Relaxed structures from a DFT study of B on O's site in BeO (P63mc)

They can include metastable forms and reference structures, such as a clean host or a free molecule. Learned potentials proposed many of the starting structures, and made any amorphous part.

A periodic cell (BBe52O51, charge +3), relaxed in HSE06:
104
Lattice="6.7271 6.991 0 -2.6908 9.3213 0 4.0363 2.3303 8.741" pbc="T T T"
Be 0.005 6.2 0.024
Be 2.697 6.207 0.035
Be 1.337 8.538 0.012
Be 2.67 10.891 0.02
Be 1.356 13.216 0.028
Be 4.036 13.212 0.018
Be 1.393 3.869 0.101
Be 5.419 6.184 0.101
Be 3.945 8.597 0.072
Be 5.287 10.924 0.072
B 6.307 8.788 0.741
O -1.36 8.57 1.643
O 1.341 3.884 1.735
O 4.017 3.89 1.72
O -0.008 6.22 1.669
O 2.688 6.216 1.696
O 5.365 6.217 1.734
O 1.329 8.547 1.661
O 3.99 8.562 1.7
O -0.031 10.884 1.665
O 2.68 10.883 1.669
O 5.343 10.906 1.7
O 4.032 13.225 1.667
Be 2.678 3.101 2.209
Be 4.014 5.441 2.208
Be 1.331 5.467 2.209
Be 0.003 7.76 2.2
Be 2.645 7.775 2.219
Be 1.36 10.089 2.187
Be 4.003 10.118 2.244
Be 2.707 12.427 2.184
Be 5.371 12.469 2.22
Be 4.044 14.761 2.212
Be 5.255 7.738 2.274
Be -1.205 10.007 2.25
Be 6.687 10.225 2.275
O 1.326 5.454 3.847
O 8.061 7.766 3.827
O 1.345 10.088 3.832
O 4.06 14.762 3.848
O -0.004 7.777 3.852
O 2.682 7.778 3.856
O 5.388 7.782 3.851
O 4.037 10.092 3.866
O 6.711 10.096 3.852
O 2.716 12.418 3.85
O 5.39 12.429 3.856
O 2.694 3.102 3.971
O 4.041 5.437 3.971
Be 4.094 3.853 4.216
Be 1.268 3.937 4.357
Be 2.611 6.264 4.356
Be 5.471 6.251 4.357
Be 1.338 8.542 4.398
Be 4.026 8.552 4.41
Be 6.726 8.552 4.402
Be 0.008 10.785 4.356
Be 2.697 10.842 4.367
Be 5.359 10.884 4.411
Be 4.075 13.212 4.368
Be 6.71 13.225 4.399
Be 5.393 15.521 4.41
Be 2.639 3.077 5.908
Be 4.04 5.498 5.917
O 2.676 6.22 6.016
O 5.411 6.212 6.016
O 1.352 8.544 6.048
O 4.051 8.518 6.047
O 6.736 8.538 6.049
O 9.424 8.523 6.013
O 2.711 10.829 6.004
O 5.391 10.869 6.05
O 8.056 10.887 6.012
O 4.09 13.213 6.007
O 6.745 13.212 6.047
O 4.043 3.88 6.105
O 5.389 15.546 6.054
Be 2.907 12.306 6.473
Be 2.696 7.773 6.579
Be 5.389 7.758 6.595
Be 8.075 7.769 6.598
Be 1.358 10.081 6.574
Be 4.065 10.057 6.573
Be 6.723 10.084 6.581
Be 5.428 12.424 6.575
Be 8.069 12.436 6.579
Be 4.064 14.759 6.58
Be 6.735 14.764 6.586
Be 4.128 3.828 7.676
O 2.756 12.395 8.096
O 6.723 5.438 8.241
O 2.698 7.741 8.228
O 5.381 7.715 8.25
O 4.046 10.074 8.217
O 6.752 10.09 8.232
O 5.389 12.425 8.226
O 8.072 12.426 8.235
O 6.725 14.769 8.242
O 8.075 17.108 8.226
O 8.108 7.803 8.257
O 4.019 5.184 8.58
O 9.629 10.239 8.581
Be 2.708 10.857 8.729
Be 4.055 13.204 8.733

A periodic cell (BBe52O51, charge +2, net moment 1 μB), relaxed in HSE06:
104
Lattice="6.7271 6.991 0 -2.6908 9.3213 0 4.0363 2.3303 8.741" pbc="T T T"
Be 0.001 6.194 0.023
Be 2.694 6.203 0.007
Be 1.339 8.53 0.002
Be 2.681 10.867 0.015
Be 1.353 13.187 0.011
Be 4.032 13.191 0.009
Be 1.435 3.904 0.108
Be 5.291 10.901 0.109
B 6.726 9.018 1.115
O -1.344 8.544 1.642
O 4.081 8.559 1.637
O -0.048 10.888 1.643
O 4.031 3.882 1.678
O 1.386 3.97 1.732
O 0.004 6.233 1.671
O 2.713 6.239 1.669
O 5.368 6.213 1.656
O 1.35 8.553 1.653
O 2.686 10.876 1.665
O 5.339 10.967 1.728
O 4.022 13.229 1.661
Be 2.693 3.117 2.223
Be 4.027 5.426 2.189
Be 1.365 5.515 2.224
Be 5.305 7.708 2.209
Be 0.013 7.772 2.197
Be 2.691 7.789 2.185
Be -1.271 10.025 2.213
Be 1.35 10.096 2.184
Be 4.029 10.117 2.222
Be 2.693 12.428 2.189
Be 5.361 12.507 2.226
Be 4.035 14.768 2.179
Be 6.718 10.393 2.372
O -0.002 7.781 3.845
O 2.7 7.782 3.832
O 5.393 7.779 3.81
O 8.054 7.773 3.811
O 1.336 10.094 3.825
O 4.044 14.766 3.826
O 2.691 3.105 3.874
O 4.043 5.428 3.924
O 1.343 5.467 3.861
O 4.038 10.095 3.851
O 6.722 10.146 3.913
O 2.695 12.423 3.856
O 5.38 12.45 3.863
Be 4.044 3.832 4.306
Be 5.44 6.239 4.34
Be 2.652 6.255 4.349
Be 1.347 3.919 4.404
Be 1.342 8.547 4.378
Be 4.037 8.553 4.385
Be 6.728 8.563 4.372
Be 2.686 10.848 4.36
Be -0.006 10.851 4.36
Be 5.353 10.902 4.421
Be 4.049 13.22 4.37
Be 6.719 13.226 4.398
Be 5.384 15.531 4.382
Be 4.041 5.452 6.035
O 2.691 6.21 6.022
O 5.396 6.209 6.012
O 1.352 8.526 6.03
O 4.043 8.522 6.031
O 6.719 8.533 6.024
O 9.402 8.501 5.992
O 2.693 10.832 5.994
O 5.368 10.872 6.049
O 8.05 10.878 6.026
O 4.06 13.206 6.01
O 6.738 13.201 6.043
O 5.376 15.524 6.029
O 4.037 3.869 6.154
Be 9.296 10.01 6.486
Be 1.343 10.069 6.55
Be 2.815 12.341 6.48
Be 8.055 7.739 6.564
Be 2.697 7.764 6.573
Be 5.38 7.761 6.574
Be 4.039 10.068 6.569
Be 6.7 10.085 6.567
Be 5.403 12.423 6.57
Be 8.069 12.426 6.575
Be 4.048 14.745 6.566
Be 6.729 14.751 6.569
Be 4.04 3.704 7.937
O 9.356 10.015 8.113
O 2.758 12.346 8.107
O 6.71 5.42 8.223
O 2.705 7.717 8.227
O 5.369 7.713 8.23
O 8.062 7.737 8.22
O 4.039 10.059 8.215
O 6.719 10.081 8.216
O 5.388 12.42 8.218
O 8.089 12.417 8.225
O 6.728 14.745 8.222
O 8.072 17.063 8.202
O 4.037 5.138 8.682
Be 9.413 8.502 8.73
Be 2.696 10.832 8.729
Be 8.062 10.857 8.721
Be 4.044 13.183 8.725

A periodic cell (BBe52O51, charge +1), relaxed in HSE06:
104
Lattice="6.7271 6.991 0 -2.6908 9.3213 0 4.0363 2.3303 8.741" pbc="T T T"
Be 0.006 6.185 0.021
Be 2.689 6.199 0.001
Be 2.69 10.862 0.007
Be 1.339 13.178 0.007
Be 4.035 13.186 0.001
Be 1.394 3.883 0.12
Be 5.334 10.878 0.123
B 6.73 9.023 1.257
O 5.37 6.203 1.641
O -1.338 8.529 1.635
O 1.355 8.556 1.645
O 4.097 8.568 1.625
O -0.061 10.886 1.626
O 4.017 13.237 1.648
O 4.031 3.878 1.663
O 1.41 4.013 1.735
O 0.006 6.241 1.67
O 2.717 6.256 1.656
O 2.677 10.875 1.654
O 5.313 11.01 1.734
Be 2.678 3.127 2.212
Be 4.029 5.43 2.182
Be 1.372 5.524 2.221
Be 5.344 7.717 2.179
Be 0.014 7.777 2.191
Be 2.707 7.797 2.175
Be -1.319 10.036 2.174
Be 1.339 10.101 2.174
Be 4.04 10.132 2.216
Be 2.691 12.43 2.179
Be 5.356 12.516 2.225
Be 4.031 14.766 2.172
Be 6.715 10.367 2.372
O 2.683 3.106 3.85
O 0 7.785 3.841
O 2.704 7.787 3.826
O 5.395 7.779 3.804
O 8.046 7.773 3.798
O 1.332 10.098 3.815
O 4.04 10.102 3.849
O 2.696 12.425 3.831
O 4.036 14.771 3.824
O 4.039 5.439 3.862
O 1.352 5.48 3.865
O 6.722 10.179 3.943
O 5.382 12.467 3.867
Be 4.04 3.846 4.324
Be 2.678 6.249 4.348
Be 5.413 6.233 4.332
Be -0.014 10.861 4.347
Be 1.353 3.925 4.407
Be 1.345 8.551 4.369
Be 4.044 8.557 4.372
Be 6.726 8.583 4.354
Be 2.684 10.859 4.351
Be 5.359 10.915 4.42
Be 4.039 13.221 4.367
Be 6.726 13.231 4.398
Be 5.378 15.539 4.37
O 4.04 3.852 6.009
O 2.708 6.2 6.029
O 5.38 6.197 6.013
O 1.356 8.521 6.022
O 4.044 8.523 6.022
O 6.717 8.532 6.02
O 9.406 8.504 5.983
O 2.687 10.836 5.986
O 8.071 10.884 6.033
O 4.045 13.207 6.006
O 6.737 13.202 6.043
O 5.373 15.521 6.021
O 5.364 10.879 6.051
Be 4.043 5.407 6.169
Be 2.645 3.054 6.486
Be 8.059 7.746 6.547
Be 1.343 10.071 6.535
Be 2.742 12.375 6.479
Be 2.703 7.757 6.573
Be 5.378 7.756 6.568
Be 4.034 10.075 6.557
Be 6.715 10.091 6.552
Be 5.388 12.427 6.566
Be 8.076 12.424 6.579
Be 4.038 14.742 6.564
Be 6.729 14.751 6.563
O 9.352 9.989 8.098
O 2.766 12.319 8.09
O 6.702 5.414 8.219
O 2.709 7.716 8.225
O 5.369 7.712 8.222
O 8.052 7.726 8.204
O 4.048 10.049 8.205
O 6.721 10.079 8.203
O 5.39 12.418 8.213
O 8.096 12.414 8.228
O 6.725 14.743 8.214
O 8.073 17.059 8.192
Be 4.043 3.548 8.452
O 4.036 5.168 8.725
Be 9.394 8.482 8.721
Be 2.714 10.811 8.72
Be 8.075 10.848 8.71
Be 5.382 10.858 8.734
Be 4.033 13.176 8.713

A periodic cell (BBe52O51, net moment 3 μB), relaxed in HSE06:
104
Lattice="6.7271 6.991 0 -2.6908 9.3213 0 4.0363 2.3303 8.741" pbc="T T T"
Be -1.345 8.55 0.004
Be -0.002 10.869 0.004
Be 2.694 10.875 0.006
Be 5.383 10.883 0.001
Be 1.337 13.201 0.003
Be 4.031 13.214 0.006
B 6.726 8.547 1.648
O 1.362 3.933 1.654
O 4.026 3.87 1.654
O 0.004 6.215 1.655
O 2.688 6.223 1.653
O 5.339 6.177 1.654
O -1.318 8.509 1.659
O 1.339 8.543 1.655
O 3.984 8.54 1.654
O 0.049 10.861 1.659
O 2.707 10.878 1.655
O 5.366 10.931 1.655
O 4.026 13.222 1.656
Be 2.679 3.097 2.188
Be 4.011 5.407 2.188
Be 1.356 5.465 2.189
Be 0.012 7.748 2.192
Be 2.661 7.77 2.191
Be 1.382 10.095 2.188
Be 4.05 10.099 2.189
Be 2.69 12.431 2.186
Be 5.365 12.465 2.19
Be 4.026 14.774 2.189
Be 5.213 7.675 2.256
Be -1.187 10.005 2.263
Be 6.725 10.291 2.257
O 2.684 3.1 3.842
O 1.344 5.446 3.839
O 4.026 5.431 3.841
O 0.002 7.764 3.846
O 2.682 7.772 3.843
O 1.357 10.095 3.839
O 4.043 10.099 3.841
O 2.69 12.429 3.838
O 5.377 12.443 3.842
O 4.034 14.767 3.84
O 8.108 7.744 3.881
O 5.343 7.751 3.873
O 6.724 10.141 3.875
Be 6.726 8.546 4.335
Be 1.35 3.898 4.385
Be 4.031 3.88 4.364
Be 2.683 6.22 4.371
Be 5.377 6.205 4.383
Be 1.342 8.546 4.382
Be 4.021 8.551 4.392
Be 0.016 10.872 4.388
Be 2.696 10.872 4.369
Be 5.371 10.892 4.392
Be 4.034 13.215 4.369
Be 6.727 13.207 4.381
Be 5.384 15.52 4.398
O 4.032 3.885 6.014
O 2.684 6.225 6.013
O 5.384 6.215 6.018
O 1.34 8.548 6.03
O 4.029 8.549 6.032
O 6.726 8.549 6.015
O 9.419 8.54 6.022
O 2.691 10.871 6.014
O 5.373 10.883 6.032
O 8.069 10.885 6.019
O 4.04 13.209 6.014
O 6.728 13.206 6.03
O 5.379 15.527 6.039
Be 2.672 3.1 6.526
Be 4.033 5.458 6.524
Be 2.704 12.421 6.523
Be 2.686 7.773 6.564
Be 5.383 7.773 6.552
Be 8.066 7.766 6.554
Be 1.345 10.101 6.561
Be 4.033 10.1 6.563
Be 6.723 10.099 6.553
Be 5.382 12.433 6.564
Be 8.074 12.433 6.562
Be 4.031 14.756 6.563
Be 6.726 14.758 6.568
O 6.719 5.431 8.213
O 4.033 5.47 8.153
O 2.686 7.779 8.21
O 5.379 7.774 8.204
O 8.064 7.762 8.207
O 4.034 10.101 8.207
O 6.721 10.098 8.204
O 9.39 10.084 8.155
O 2.712 12.416 8.156
O 5.386 12.43 8.21
O 8.077 12.43 8.213
O 6.726 14.76 8.215
O 8.071 17.097 8.212
Be 4.031 3.887 8.521
Be 5.376 6.219 8.738
Be 6.723 8.546 8.738
Be 9.408 8.546 8.739
Be 4.035 8.55 8.74
Be 5.379 10.876 8.74
Be 8.07 10.873 8.738

A periodic cell (BBe52O51, charge -1, net moment 2 μB), relaxed in HSE06:
104
Lattice="6.7271 6.991 0 -2.6908 9.3213 0 4.0363 2.3303 8.741" pbc="T T T"
Be 1.325 3.88 0.001
Be 0 6.214 0.006
Be 5.373 6.227 0.001
Be 1.348 8.546 0.006
Be 4.046 8.538 0.001
Be 2.698 10.873 0.009
Be 1.337 13.205 0.012
Be 4.033 13.215 0.009
O 1.366 3.936 1.659
O 4.024 3.863 1.665
O 0.001 6.216 1.665
O 2.689 6.226 1.662
O 5.34 6.171 1.659
O -1.314 8.501 1.652
O 1.334 8.545 1.665
O 3.982 8.545 1.659
B 6.723 8.549 1.681
O 0.059 10.861 1.653
O 2.711 10.876 1.66
O 5.362 10.938 1.653
O 4.024 13.224 1.66
Be 2.672 3.09 2.191
Be 4.011 5.408 2.191
Be 1.358 5.464 2.194
Be 0.009 7.748 2.202
Be 5.216 7.677 2.248
Be 2.663 7.772 2.196
Be -1.186 10.005 2.24
Be 1.382 10.097 2.196
Be 4.059 10.096 2.194
Be 6.725 10.29 2.248
Be 2.689 12.429 2.191
Be 5.364 12.465 2.198
Be 4.028 14.782 2.191
Be 6.721 8.549 3.625
O 2.68 3.098 3.843
O 4.022 5.424 3.843
O 1.347 5.452 3.846
O 2.676 7.774 3.85
O 1.362 10.097 3.845
O 4.046 10.099 3.847
O 2.69 12.429 3.84
O 5.373 12.447 3.849
O 4.032 14.77 3.842
O 5.296 7.724 3.87
O 8.147 7.72 3.865
O 0.002 7.76 3.855
O 6.723 10.194 3.87
Be 1.343 3.893 4.399
Be 4.026 3.878 4.371
Be 2.685 6.221 4.376
Be 5.375 6.212 4.397
Be 1.341 8.546 4.386
Be 4.029 8.548 4.407
Be 0.002 10.869 4.398
Be 2.698 10.871 4.373
Be 5.378 10.885 4.407
Be 4.034 13.219 4.373
Be 6.727 13.207 4.386
Be 5.379 15.534 4.407
O 4.034 3.883 6.007
O 2.681 6.226 6.016
O 5.387 6.212 6.025
O 1.339 8.547 6.035
O 9.424 8.537 6.026
O 4.025 8.552 6.043
O 2.691 10.866 6.011
O 5.369 10.885 6.043
O 8.07 10.89 6.027
O 4.043 13.213 6.012
O 6.726 13.208 6.035
O 5.38 15.527 6.045
O 6.726 8.55 6.16
Be 2.674 3.099 6.537
Be 4.036 5.453 6.533
Be 2.7 12.423 6.527
Be 2.69 7.773 6.569
Be 5.414 7.79 6.558
Be 8.036 7.788 6.559
Be 1.341 10.103 6.565
Be 4.036 10.099 6.571
Be 6.725 10.065 6.559
Be 5.381 12.429 6.569
Be 8.073 12.429 6.566
Be 4.032 14.762 6.567
Be 6.722 14.762 6.573
O 4.031 5.477 8.138
O 9.379 10.076 8.142
O 2.728 12.407 8.132
O 6.72 5.434 8.217
O 2.682 7.778 8.216
O 5.367 7.765 8.234
O 8.078 7.753 8.236
O 4.038 10.097 8.216
O 6.722 10.116 8.235
O 5.388 12.434 8.216
O 8.078 12.432 8.216
O 6.726 14.758 8.223
O 8.072 17.095 8.215
Be 4.036 3.882 8.646
Be 6.723 8.547 8.725
Be 2.69 10.891 8.738
Be 4.021 13.199 8.739
Be 9.431 13.202 8.739

A periodic cell (BBe52O51, charge -2, net moment 1 μB), relaxed in HSE06:
104
Lattice="6.7271 6.991 0 -2.6908 9.3213 0 4.0363 2.3303 8.741" pbc="T T T"
Be 1.319 3.867 0.012
Be 0.004 6.21 0.006
Be 5.379 6.239 0.013
Be 1.35 8.543 0.006
Be 4.048 8.539 0.007
Be -1.341 8.567 0.009
Be -0.018 10.861 0.011
Be 2.699 10.872 0.012
Be 5.396 10.869 0.004
Be 1.336 13.204 0.017
Be 4.034 13.223 0.014
O -1.281 8.452 1.645
O 3.925 8.553 1.647
O 0.108 10.851 1.647
O 5.321 10.992 1.64
O 1.347 3.919 1.652
O 4.019 3.869 1.665
O 0.008 6.205 1.662
O 2.679 6.216 1.657
O 5.332 6.198 1.653
O 1.335 8.534 1.662
B 6.771 8.529 1.711
O 2.715 10.883 1.658
O 4.012 13.248 1.66
Be 2.648 3.067 2.182
Be 1.351 5.433 2.189
Be 4.019 5.424 2.183
Be 0.018 7.736 2.202
Be 2.656 7.761 2.193
Be 5.245 7.793 2.21
Be -1.217 10.008 2.19
Be 1.391 10.091 2.193
Be 4.066 10.095 2.182
Be 6.628 10.212 2.204
Be 2.686 12.437 2.182
Be 5.355 12.484 2.194
Be 4.03 14.826 2.182
Be 6.753 8.532 3.546
O 2.685 3.091 3.839
O 1.353 5.445 3.846
O 4.026 5.422 3.84
O 1.381 10.09 3.846
O 4.05 10.1 3.843
O 2.695 12.429 3.834
O 5.372 12.453 3.848
O 4.038 14.774 3.839
O 0.015 7.745 3.86
O 5.299 7.727 3.868
O 8.185 7.699 3.891
O 2.678 7.768 3.852
O 6.721 10.196 3.869
Be 1.336 3.877 4.381
Be 4.026 3.876 4.362
Be 2.69 6.216 4.369
Be 5.382 6.227 4.38
Be 1.347 8.542 4.383
Be 4.045 8.544 4.395
Be 0.008 10.857 4.393
Be 2.707 10.869 4.367
Be 5.39 10.877 4.396
Be 4.037 13.226 4.366
Be 6.733 13.198 4.381
Be 5.392 15.537 4.403
O 4.039 3.882 6
O 2.685 6.224 6.011
O 5.392 6.21 6.02
O 1.343 8.545 6.035
O 4.029 8.548 6.04
O 9.435 8.539 6.031
O 2.698 10.862 6.006
O 5.373 10.883 6.04
O 8.075 10.886 6.022
O 4.05 13.213 6.006
O 6.733 13.203 6.034
O 5.387 15.518 6.052
O 6.732 8.545 6.178
Be 2.682 3.1 6.54
Be 4.042 5.449 6.533
Be 2.706 12.422 6.523
Be 2.695 7.772 6.568
Be 5.42 7.785 6.556
Be 8.045 7.785 6.558
Be 1.347 10.105 6.566
Be 4.042 10.095 6.568
Be 6.731 10.06 6.555
Be 5.384 12.426 6.567
Be 8.079 12.422 6.564
Be 4.034 14.761 6.566
Be 6.726 14.759 6.574
O 4.032 5.48 8.131
O 9.381 10.078 8.14
O 2.745 12.398 8.111
O 6.722 5.43 8.214
O 8.085 7.749 8.237
O 2.682 7.783 8.21
O 5.368 7.759 8.233
O 4.046 10.091 8.209
O 6.721 10.113 8.229
O 5.396 12.43 8.209
O 8.078 12.433 8.21
O 6.73 14.758 8.222
O 8.077 17.098 8.212
Be 4.041 3.882 8.708
Be 6.726 8.541 8.721

A periodic cell (BBe52O51, charge -3), relaxed in HSE06:
104
Lattice="6.7271 6.991 0 -2.6908 9.3213 0 4.0363 2.3303 8.741" pbc="T T T"
Be 1.33 3.857 0.025
Be 0.002 6.2 0.018
Be 5.365 6.226 0.03
Be 1.353 8.534 0.018
Be 4.044 8.53 0.018
Be -1.325 8.562 0.023
Be -0.002 10.858 0.01
Be 2.706 10.866 0.023
Be 5.406 10.855 0.028
Be 1.344 13.194 0.023
Be 0.002 1.506 0.05
Be 4.041 13.203 0.066
O 5.229 6.168 1.636
O -1.196 8.491 1.627
O 0.161 10.87 1.644
O 4.031 13.086 1.618
O 1.384 3.919 1.654
O 4.024 3.851 1.665
O 0.014 6.188 1.664
O 2.665 6.205 1.67
O 1.341 8.522 1.673
O 3.9 8.556 1.654
O 2.726 10.853 1.663
O 5.387 10.909 1.65
B 6.739 8.352 1.792
Be 2.674 3.073 2.188
Be 1.344 5.42 2.193
Be 4.009 5.388 2.2
Be 0.012 7.717 2.21
Be 2.648 7.749 2.202
Be 5.187 7.784 2.215
Be -1.133 10.108 2.213
Be 1.421 10.08 2.199
Be 4.088 10.088 2.185
Be 6.734 10.064 2.174
Be 2.728 12.44 2.17
Be 5.345 12.445 2.172
Be 4.037 15.713 2.179
Be 6.735 8.505 3.558
O 2.703 12.444 3.84
O 5.376 12.457 3.846
O 4.038 14.878 3.845
O 2.699 3.094 3.854
O 1.352 5.439 3.856
O 4.014 5.415 3.86
O 0.019 7.745 3.871
O 5.237 7.73 3.927
O 8.232 7.721 3.925
O 2.66 7.763 3.865
O 1.398 10.093 3.857
O 4.051 10.105 3.852
O 6.729 10.181 3.887
Be 4.045 13.291 4.296
Be 1.333 3.866 4.385
Be 4.037 3.878 4.37
Be 2.687 6.21 4.384
Be 5.369 6.236 4.405
Be 1.342 8.543 4.396
Be 4.016 8.552 4.421
Be 0.038 10.869 4.419
Be 2.722 10.885 4.372
Be 5.402 10.879 4.383
Be 6.728 13.195 4.379
Be 5.396 15.554 4.411
O 4.043 3.881 6.013
O 2.688 6.216 6.031
O 1.344 8.545 6.049
O 2.703 10.872 6.018
O 5.376 10.884 6.042
O 8.078 10.881 6.03
O 4.053 13.226 5.991
O 6.736 13.2 6.036
O 5.381 6.205 6.052
O 9.447 8.542 6.053
O 4.019 8.555 6.062
O 5.392 15.523 6.063
O 6.73 8.538 6.187
Be 2.715 12.433 6.532
Be 2.687 3.101 6.558
Be 4.043 5.435 6.569
Be 2.693 7.768 6.587
Be 5.414 7.781 6.566
Be 8.047 7.782 6.568
Be 1.355 10.105 6.595
Be 4.045 10.1 6.575
Be 6.73 10.056 6.556
Be 5.381 12.43 6.557
Be 8.079 12.417 6.573
Be 4.038 14.76 6.567
Be 6.726 14.757 6.585
O 9.368 10.072 8.145
O 2.755 12.401 8.125
O 4.036 5.447 8.173
O 6.727 5.423 8.216
O 8.074 7.738 8.234
O 2.697 7.761 8.211
O 5.368 7.75 8.239
O 4.056 10.083 8.208
O 6.72 10.102 8.233
O 5.4 12.418 8.205
O 8.081 12.424 8.215
O 6.724 14.743 8.216
O 8.083 17.092 8.231
Be 6.722 8.531 8.737

A periodic cell (BBe52O51, charge -2, net moment 1 μB), relaxed in HSE06:
104
Lattice="6.7271 6.991 0 -2.6908 9.3213 0 4.0363 2.3303 8.741" pbc="T T T"
Be 1.323 3.876 0.023
Be 0.01 6.214 0.018
Be 5.383 6.224 0.018
Be 1.359 8.545 0.02
Be 4.066 8.537 0.023
Be -1.34 8.559 0.015
Be -0.023 10.861 0.023
Be 2.705 10.867 0.026
Be 5.409 10.871 0.021
Be 1.338 13.197 0.026
Be 4.041 13.216 0.022
O 4.017 3.84 1.674
O 1.39 3.974 1.663
O 5.324 6.117 1.658
O 0.018 6.213 1.675
O 2.7 6.229 1.669
O -1.284 8.436 1.653
O 1.353 8.537 1.676
O 4.011 8.531 1.664
B 6.741 8.592 1.72
O 0.046 10.836 1.661
O 2.714 10.866 1.671
O 5.344 10.992 1.657
O 4.019 13.223 1.668
Be 2.641 3.066 2.196
Be 4.009 5.391 2.198
Be 1.37 5.465 2.204
Be 5.338 7.642 2.218
Be 0.03 7.737 2.211
Be 2.699 7.773 2.199
Be -1.297 9.953 2.214
Be 1.371 10.092 2.2
Be 4.096 10.084 2.194
Be 6.718 10.255 2.201
Be 2.69 12.42 2.197
Be 5.367 12.478 2.208
Be 4.032 14.787 2.192
Be 6.733 8.575 3.556
O 2.698 12.425 3.849
O 2.682 3.094 3.854
O 4.026 5.418 3.854
O 1.36 5.464 3.86
O 5.306 7.721 3.876
O 8.158 7.711 3.88
O 0.018 7.758 3.869
O 2.688 7.777 3.857
O 1.372 10.094 3.853
O 4.058 10.102 3.854
O 6.728 10.23 3.902
O 5.377 12.462 3.863
O 4.039 14.769 3.852
Be 1.34 3.896 4.403
Be 4.027 3.872 4.373
Be 2.696 6.226 4.381
Be 5.386 6.224 4.396
Be 1.353 8.546 4.392
Be 4.054 8.545 4.398
Be -0.003 10.861 4.394
Be 2.709 10.865 4.375
Be 5.396 10.891 4.412
Be 4.039 13.224 4.38
Be 6.736 13.208 4.396
Be 5.386 15.541 4.411
O 4.041 3.882 6.01
O 2.689 6.231 6.02
O 5.398 6.213 6.029
O 1.346 8.546 6.045
O 9.431 8.538 6.034
O 4.037 8.552 6.047
O 2.698 10.866 6.018
O 8.085 10.894 6.041
O 4.046 13.214 6.022
O 6.735 13.207 6.048
O 5.375 10.891 6.059
O 5.387 15.522 6.057
O 6.736 8.552 6.189
Be 4.046 5.456 6.538
Be 2.703 12.424 6.542
Be 2.685 3.1 6.552
Be 2.702 7.776 6.576
Be 5.425 7.79 6.566
Be 8.044 7.787 6.57
Be 1.347 10.105 6.571
Be 4.046 10.098 6.576
Be 6.737 10.069 6.567
Be 5.385 12.432 6.582
Be 8.085 12.428 6.579
Be 4.036 14.762 6.58
Be 6.727 14.761 6.585
O 4.036 5.494 8.125
O 2.736 12.401 8.138
O 6.723 5.429 8.226
O 8.084 7.745 8.245
O 2.69 7.785 8.218
O 5.374 7.768 8.241
O 4.051 10.096 8.219
O 6.732 10.119 8.245
O 9.387 10.072 8.152
O 5.395 12.432 8.226
O 8.087 12.435 8.225
O 6.735 14.754 8.234
O 8.08 17.092 8.217
Be 4.041 3.89 8.717
Be 6.732 8.547 8.734

A periodic cell (BBe52O51, charge +5), relaxed in DD-RSH-CAM:
104
Lattice="6.7271 6.991 0 -2.6908 9.3213 0 4.0363 2.3303 8.741" pbc="T T T"
O 1.36 3.864 1.627
O 4.047 3.862 1.619
O 0.022 6.2 1.61
O 2.711 6.202 1.603
O 5.39 6.209 1.621
O 1.353 8.54 1.612
O 4.063 8.529 1.633
O -1.338 8.551 1.637
O 0.016 10.856 1.632
O 2.728 10.862 1.626
O 5.412 10.866 1.63
O 4.046 13.213 1.614
Be 4.026 5.376 2.145
Be 1.385 5.464 2.143
Be 0.036 7.722 2.147
Be 2.645 7.744 2.119
Be 1.418 10.091 2.149
Be 4.053 10.098 2.123
Be 2.71 12.422 2.147
Be 5.374 12.485 2.119
Be 2.728 3.094 2.162
Be 5.086 7.564 2.237
Be 6.752 10.453 2.238
Be 4.044 14.74 2.161
Be -0.996 9.901 2.26
O 2.722 3.106 3.822
O 1.355 5.411 3.795
O 4.063 5.443 3.808
O 2.682 7.745 3.775
O -0.002 7.774 3.801
O 5.516 7.825 3.763
O 7.985 7.822 3.78
O 6.742 9.952 3.766
O 1.341 10.092 3.806
O 4.069 10.077 3.83
O 2.71 12.416 3.817
O 5.408 12.438 3.778
O 4.05 14.74 3.812
Be 3.9 8.541 4.242
B 6.789 8.508 4.188
Be 5.323 10.987 4.242
Be 4.074 3.879 4.333
Be 2.7 6.197 4.331
Be 1.324 8.543 4.345
Be 2.669 10.887 4.341
Be 4.042 13.194 4.333
Be 6.757 13.207 4.341
Be 1.454 3.911 4.362
Be 5.419 6.113 4.362
Be 0.073 10.919 4.371
Be 5.378 15.433 4.381
Be 5.357 9.335 5.524
O 6.67 8.571 5.735
O 4.126 8.566 5.945
O 5.411 10.785 5.947
O 4.052 3.874 6.044
O 2.711 6.23 5.978
O 5.399 6.168 5.977
O 1.364 8.541 5.989
O 9.412 8.528 5.979
O 2.681 10.873 5.992
O 8.116 10.89 5.978
O 4.072 13.181 5.983
O 6.747 13.19 5.987
O 5.391 15.524 5.986
Be 2.691 3.073 6.499
Be 4.029 5.449 6.487
Be 1.345 10.082 6.541
Be 2.741 12.417 6.491
Be 8.102 12.458 6.534
Be 4.067 14.721 6.547
Be 6.752 14.741 6.539
Be 5.345 7.568 6.615
Be 2.618 7.726 6.556
Be 8.197 7.678 6.558
Be 6.871 10.25 6.62
Be 5.41 12.519 6.561
Be 3.89 10.175 6.66
O 8.082 7.76 8.144
Be 4.057 3.876 8.168
O 4.055 5.43 8.162
O 6.741 5.415 8.178
O 5.405 7.743 8.159
O 2.714 7.761 8.163
O 4.032 10.1 8.197
O 6.759 10.092 8.163
O 9.436 10.089 8.164
O 2.708 12.419 8.168
O 5.4 12.414 8.166
O 8.101 12.419 8.178
O 6.744 14.748 8.171
O 8.08 17.089 8.178
Be 5.413 6.176 8.713
Be 4.044 8.532 8.715
Be 6.755 8.525 8.701
Be 9.435 8.529 8.694
Be 2.672 10.876 8.729
Be 5.392 10.88 8.718
Be 8.11 10.884 8.708
Be 4.056 13.197 8.702
Be 6.753 13.205 8.708
Be 9.433 13.199 8.688
Be 5.4 15.508 8.709
Be 8.075 15.532 8.707
